Relaxed structures: FeNiB2

The outermost plane of Fe on both faces of a (010) film of FeNiB2 was replaced by Mn, Co or Pd. The film has 24 atoms in its cell. They relaxed, at the in-plane lattice that an earlier step gave it.

A (010) film of FeNiB2, about 9 Å thick (on the ordered crystal's own axes), relaxed in PBEsol:
24
Lattice="5.1933 -0.0001 0 -0.1134 3.9196 0 0 0 20.5418" pbc="T T F"
B 4.956 0.442 6.546
B 2.352 1.535 6.558
Fe 4.187 2.378 6.616
Ni 1.6 3.493 6.561
Ni 3.505 0.48 8.046
Fe 0.881 1.457 7.96
B 2.714 2.447 8.013
B 0.089 3.402 7.986
B 5.045 0.489 9.513
B 2.358 1.51 9.521
Fe 4.219 2.453 9.508
Ni 1.573 3.442 9.524
Ni 3.507 0.478 11.018
Fe 0.861 1.466 11.034
B 2.722 2.409 11.021
B 0.035 3.431 11.029
B 2.366 1.472 12.529
Ni 1.574 3.439 12.496
B 4.991 0.518 12.556
Fe 4.199 2.463 12.582
Fe 0.893 1.542 13.926
Ni 3.48 0.426 13.98
B 2.728 2.385 13.984
B 0.124 3.478 13.996

A (010) film of FeNiB2, about 9 Å thick (on the ordered crystal's own axes), with Mn for the outermost Fe, spin-polarized, relaxed in PBEsol:
24
Lattice="5.1933 -0.0001 0 -0.1134 3.9196 0 0 0 20.4513" pbc="T T F"
B 5.062 0.442 6.504
B 2.294 1.527 6.509
Mn 4.205 2.385 6.466
Ni 1.614 3.481 6.54
Ni 3.528 0.48 7.965
Fe 0.862 1.463 7.961
B 2.703 2.426 7.967
B 0.095 3.405 7.956
B 5.033 0.478 9.472
B 2.37 1.503 9.474
Fe 4.206 2.451 9.466
Ni 1.584 3.443 9.481
Ni 3.496 0.476 10.97
Fe 0.874 1.469 10.986
B 2.709 2.416 10.977
B 0.047 3.441 10.979
B 4.985 0.515 12.495
B 2.376 1.493 12.484
Fe 4.218 2.457 12.49
Ni 1.552 3.439 12.486
Ni 3.465 0.438 13.911
B 2.786 2.393 13.943
B 0.018 3.478 13.947
Mn 0.874 1.534 13.985

A (010) film of FeNiB2, about 9 Å thick (on the ordered crystal's own axes), with Co for the outermost Fe, relaxed in PBEsol:
24
Lattice="5.1933 -0.0001 0 -0.1134 3.9196 0 0 0 20.4513" pbc="T T F"
B 4.976 0.461 6.503
B 2.348 1.523 6.518
Ni 1.596 3.486 6.512
Co 4.184 2.386 6.553
Fe 0.881 1.449 7.919
B 0.084 3.391 7.948
Ni 3.513 0.479 7.971
B 2.716 2.447 7.971
B 5.039 0.482 9.467
B 2.361 1.508 9.475
Fe 4.211 2.45 9.473
Ni 1.579 3.443 9.468
Ni 3.501 0.476 10.983
Fe 0.868 1.47 10.978
B 2.719 2.412 10.976
B 0.041 3.437 10.984
B 4.996 0.529 12.503
B 2.364 1.472 12.48
Fe 4.199 2.47 12.533
Ni 1.567 3.441 12.48
Ni 3.484 0.433 13.939
Co 0.896 1.534 13.899
B 2.732 2.397 13.933
B 0.104 3.459 13.948

A (010) film of FeNiB2, about 9 Å thick (on the ordered crystal's own axes), with Pd for the outermost Fe, relaxed in PBEsol:
24
Lattice="5.1933 -0.0001 0 -0.1134 3.9196 0 0 0 20.4513" pbc="T T F"
B 0.408 0.742 6.345
Pd 4.286 2.413 6.279
B 2.179 1.349 6.474
Ni 1.638 3.312 6.524
Ni 3.511 0.453 7.909
B 2.733 2.367 7.921
B 0.078 3.444 7.964
Fe 0.87 1.465 8.08
B 4.996 0.471 9.466
B 2.4 1.5 9.464
Fe 4.203 2.456 9.466
Ni 1.586 3.442 9.491
Ni 3.494 0.478 10.961
Fe 0.877 1.463 10.985
B 2.68 2.419 10.987
B 0.083 3.448 10.986
Fe 4.21 2.454 12.371
B 5.002 0.476 12.487
B 2.347 1.552 12.53
Ni 1.569 3.466 12.542
Ni 3.442 0.607 13.928
B 2.901 2.571 13.977
B 4.672 3.177 14.107
Pd 0.794 1.507 14.172
